Relaxed structures: LaNi2As2

Biaxial strain was applied to LaNi2As2 in the (001) plane. Positive strain is tensile. The atoms and the rest of the lattice relaxed, so that the only stress is the imposed one.

LaNi2As2 (I4/mmm), relaxed in r2SCAN (our DFT code):
{"group": "I4/mmm", "cell": {"a": 4.114, "c": 10.24}, "sites": [["As", "4e", 0, 0, 0.3625], ["La", "2a", 0, 0, 0], ["Ni", "4d", 0, 0.5, 0.25]]}

LaNi2As2 (I4/mmm), relaxed in r2SCAN-L (VASP):
{"group": "I4/mmm", "cell": {"a": 4.119, "c": 10.313}, "sites": [["As", "4e", 0, 0, 0.3632], ["La", "2a", 0, 0, 0], ["Ni", "4d", 0, 0.5, 0.25]]}

LaNi2As2 (I4/mmm), relaxed in HSE06 (our DFT code):
{"group": "I4/mmm", "cell": {"a": 4.151, "c": 9.817}, "sites": [["As", "4e", 0, 0, 0.365], ["La", "2a", 0, 0, 0], ["Ni", "4d", 0, 0.5, 0.25]]}

LaNi2As2 (I4/mmm), relaxed in HSEsol (our DFT code):
{"group": "I4/mmm", "cell": {"a": 4.112, "c": 9.722}, "sites": [["As", "4e", 0, 0, 0.365], ["La", "2a", 0, 0, 0], ["Ni", "4d", 0, 0.5, 0.25]]}

LaNi2As2 (I4/mmm), relaxed in LDA (CP2K):
{"group": "I4/mmm", "cell": {"a": 4.059, "c": 9.943}, "sites": [["As", "4e", 0, 0, 0.3654], ["La", "2a", 0, 0, 0], ["Ni", "4d", 0, 0.5, 0.25]]}

LaNi2As2 (I4/mmm), -1.5% biaxial strain in the (001) plane, relaxed in r2SCAN (our DFT code):
{"group": "I4/mmm", "cell": {"a": 4.052, "c": 10.552}, "sites": [["As", "4e", 0, 0, 0.3619], ["La", "2a", 0, 0, 0], ["Ni", "4d", 0, 0.5, 0.25]]}

LaNi2As2 (I4/mmm), -1.5% biaxial strain in the (001) plane, relaxed in PBEsol (our DFT code):
{"group": "I4/mmm", "cell": {"a": 4.034, "c": 10.207}, "sites": [["As", "4e", 0, 0, 0.3659], ["La", "2a", 0, 0, 0], ["Ni", "4d", 0, 0.5, 0.25]]}

LaNi2As2 (I4/mmm), -1.5% biaxial strain in the (001) plane, relaxed in r2SCAN-L (VASP):
{"group": "I4/mmm", "cell": {"a": 4.06, "c": 10.614}, "sites": [["As", "4e", 0, 0, 0.363], ["La", "2a", 0, 0, 0], ["Ni", "4d", 0, 0.5, 0.25]]}

LaNi2As2 (I4/mmm), -1.5% biaxial strain in the (001) plane, relaxed in HSE06 (our DFT code):
{"group": "I4/mmm", "cell": {"a": 4.089, "c": 9.961}, "sites": [["As", "4e", 0, 0, 0.3664], ["La", "2a", 0, 0, 0], ["Ni", "4d", 0, 0.5, 0.25]]}

LaNi2As2 (I4/mmm), -0.75% biaxial strain in the (001) plane, relaxed in r2SCAN (our DFT code):
{"group": "I4/mmm", "cell": {"a": 4.083, "c": 10.412}, "sites": [["As", "4e", 0, 0, 0.3619], ["La", "2a", 0, 0, 0], ["Ni", "4d", 0, 0.5, 0.25]]}

LaNi2As2 (I4/mmm), -0.75% biaxial strain in the (001) plane, relaxed in PBEsol (our DFT code):
{"group": "I4/mmm", "cell": {"a": 4.064, "c": 10.068}, "sites": [["As", "4e", 0, 0, 0.366], ["La", "2a", 0, 0, 0], ["Ni", "4d", 0, 0.5, 0.25]]}

LaNi2As2 (I4/mmm), -0.75% biaxial strain in the (001) plane, relaxed in r2SCAN-L (VASP):
{"group": "I4/mmm", "cell": {"a": 4.091, "c": 10.461}, "sites": [["As", "4e", 0, 0, 0.363], ["La", "2a", 0, 0, 0], ["Ni", "4d", 0, 0.5, 0.25]]}

LaNi2As2 (I4/mmm), -0.75% biaxial strain in the (001) plane, relaxed in HSE06 (our DFT code):
{"group": "I4/mmm", "cell": {"a": 4.12, "c": 9.889}, "sites": [["As", "4e", 0, 0, 0.3658], ["La", "2a", 0, 0, 0], ["Ni", "4d", 0, 0.5, 0.25]]}

LaNi2As2 (I4/mmm), +0.75% biaxial strain in the (001) plane, relaxed in r2SCAN (our DFT code):
{"group": "I4/mmm", "cell": {"a": 4.144, "c": 10.073}, "sites": [["As", "4e", 0, 0, 0.363], ["La", "2a", 0, 0, 0], ["Ni", "4d", 0, 0.5, 0.25]]}

LaNi2As2 (I4/mmm), +0.75% biaxial strain in the (001) plane, relaxed in PBEsol (our DFT code):
{"group": "I4/mmm", "cell": {"a": 4.126, "c": 9.875}, "sites": [["As", "4e", 0, 0, 0.3651], ["La", "2a", 0, 0, 0], ["Ni", "4d", 0, 0.5, 0.25]]}

LaNi2As2 (I4/mmm), +0.75% biaxial strain in the (001) plane, relaxed in r2SCAN-L (VASP):
{"group": "I4/mmm", "cell": {"a": 4.153, "c": 10.146}, "sites": [["As", "4e", 0, 0, 0.3636], ["La", "2a", 0, 0, 0], ["Ni", "4d", 0, 0.5, 0.25]]}

LaNi2As2 (I4/mmm), +0.75% biaxial strain in the (001) plane, relaxed in HSE06 (our DFT code):
{"group": "I4/mmm", "cell": {"a": 4.182, "c": 9.752}, "sites": [["As", "4e", 0, 0, 0.3642], ["La", "2a", 0, 0, 0], ["Ni", "4d", 0, 0.5, 0.25]]}

LaNi2As2 (I4/mmm), +1.5% biaxial strain in the (001) plane, relaxed in r2SCAN (our DFT code):
{"group": "I4/mmm", "cell": {"a": 4.175, "c": 9.97}, "sites": [["As", "4e", 0, 0, 0.3625], ["La", "2a", 0, 0, 0], ["Ni", "4d", 0, 0.5, 0.25]]}

LaNi2As2 (I4/mmm), +1.5% biaxial strain in the (001) plane, relaxed in PBEsol (our DFT code):
{"group": "I4/mmm", "cell": {"a": 4.157, "c": 9.796}, "sites": [["As", "4e", 0, 0, 0.3644], ["La", "2a", 0, 0, 0], ["Ni", "4d", 0, 0.5, 0.25]]}

LaNi2As2 (I4/mmm), +1.5% biaxial strain in the (001) plane, relaxed in r2SCAN-L (VASP):
{"group": "I4/mmm", "cell": {"a": 4.183, "c": 10.012}, "sites": [["As", "4e", 0, 0, 0.3635], ["La", "2a", 0, 0, 0], ["Ni", "4d", 0, 0.5, 0.25]]}

LaNi2As2 (I4/mmm), +1.5% biaxial strain in the (001) plane, relaxed in HSE06 (our DFT code):
{"group": "I4/mmm", "cell": {"a": 4.213, "c": 9.694}, "sites": [["As", "4e", 0, 0, 0.3636], ["La", "2a", 0, 0, 0], ["Ni", "4d", 0, 0.5, 0.25]]}

LaNi2As2 (I4/mmm), +1.5% biaxial strain in the (001) plane, relaxed in HSEsol (our DFT code):
{"group": "I4/mmm", "cell": {"a": 4.174, "c": 9.598}, "sites": [["As", "4e", 0, 0, 0.3636], ["La", "2a", 0, 0, 0], ["Ni", "4d", 0, 0.5, 0.25]]}

LaNi2As2 (I4/mmm), +1.5% biaxial strain in the (001) plane, relaxed in LDA (CP2K):
{"group": "I4/mmm", "cell": {"a": 4.12, "c": 9.763}, "sites": [["As", "4e", 0, 0, 0.3643], ["La", "2a", 0, 0, 0], ["Ni", "4d", 0, 0.5, 0.25]]}

LaNi2As2 (I4/mmm), +1.5% biaxial strain in the (001) plane, other dimensions held, relaxed in r2SCAN (our DFT code):
{"group": "I4/mmm", "cell": {"a": 4.175, "c": 10.24}, "sites": [["As", "4e", 0, 0, 0.3604], ["La", "2a", 0, 0, 0], ["Ni", "4d", 0, 0.5, 0.25]]}

LaNi2As2 (I4/mmm), +1.5% biaxial strain in the (001) plane, other dimensions held, relaxed in PBEsol (our DFT code):
{"group": "I4/mmm", "cell": {"a": 4.157, "c": 9.963}, "sites": [["As", "4e", 0, 0, 0.3639], ["La", "2a", 0, 0, 0], ["Ni", "4d", 0, 0.5, 0.25]]}

LaNi2As2 (I4/mmm), +1.5% biaxial strain in the (001) plane, other dimensions held, relaxed in r2SCAN-L (VASP):
{"group": "I4/mmm", "cell": {"a": 4.183, "c": 10.317}, "sites": [["As", "4e", 0, 0, 0.3611], ["La", "2a", 0, 0, 0], ["Ni", "4d", 0, 0.5, 0.25]]}

LaNi2As2 (I4/mmm), +1.5% biaxial strain in the (001) plane, other dimensions held, relaxed in HSE06 (our DFT code):
{"group": "I4/mmm", "cell": {"a": 4.213, "c": 9.815}, "sites": [["As", "4e", 0, 0, 0.3632], ["La", "2a", 0, 0, 0], ["Ni", "4d", 0, 0.5, 0.25]]}
